Computed properties of Al6Sb5As (Pm)

This crystal was derived from Al6P5As (Pm; itself made from AlP by substitution) by replacing P by Sb.

Structure relaxed by PBEsol in the program VASP. Also run on that structure: the hybrid HSE06 (VASP) and rSCAN (VASP). Relaxed separately: the machine-learned potential PET-OMAD-S.

Computing times, on virtual CPUs of a shared server
Method | k-points | One run
PBEsol (VASP) | 3×6×2 | 2.6 min on 1 CPU
rSCAN (VASP) | 3×6×2 | 4 min on 2 CPUs
HSE06 (VASP) | 2×3×1 | 4.5 min on 1 CPU
PET-OMAD-S | n/a | under 1 s on 1 CPU
One run is the wall time to compute the 12-atom cell from scratch, at fixed geometry with those k-points, plus any analysis of its bands, orbitals and charges, which differs between methods.

The crystal is monoclinic (Pm). Its primitive cell in extended XYZ format, in Å:
12
Lattice="-7.4525 0 -0.004 0 -4.3094 0 0.0056 0 10.5356" pbc="T T T"
Al -0.013 0 0.051
Al -3.705 -2.155 10.484
Al -2.376 0 6.924
Al -1.24 -2.155 3.672
Al -6.322 -2.155 6.97
Al -4.962 0 3.496
Sb -6.229 -2.155 9.647
Sb -2.451 0 9.583
Sb -0.028 0 2.71
Sb -4.962 0 6.146
Sb -3.691 -2.155 2.62
As -1.248 -2.155 6.158

Property | Method and value
Band gap (eV) | PBEsol gives 0.67, HSE06 gives 1.44, rSCAN gives 1.05
Formation energy (eV/atom) | PBEsol gives −0.147, PET-OMAD-S gives −0.156
Volume per atom (Å³) | PBEsol gives 28.20, PET-OMAD-S gives 28.01
Bulk modulus (GPa) | PET-OMAD-S gives 53
Harmonic-mean electron mass (m_e) | PBEsol gives 0.133
Harmonic-mean hole mass (m_e) | PBEsol gives 0.17

In PBEsol the gap is direct; the valence edge is mainly Sb p.

At 0 K, PET-OMAD-S finds no imaginary vibration in a supercell of 24 atoms.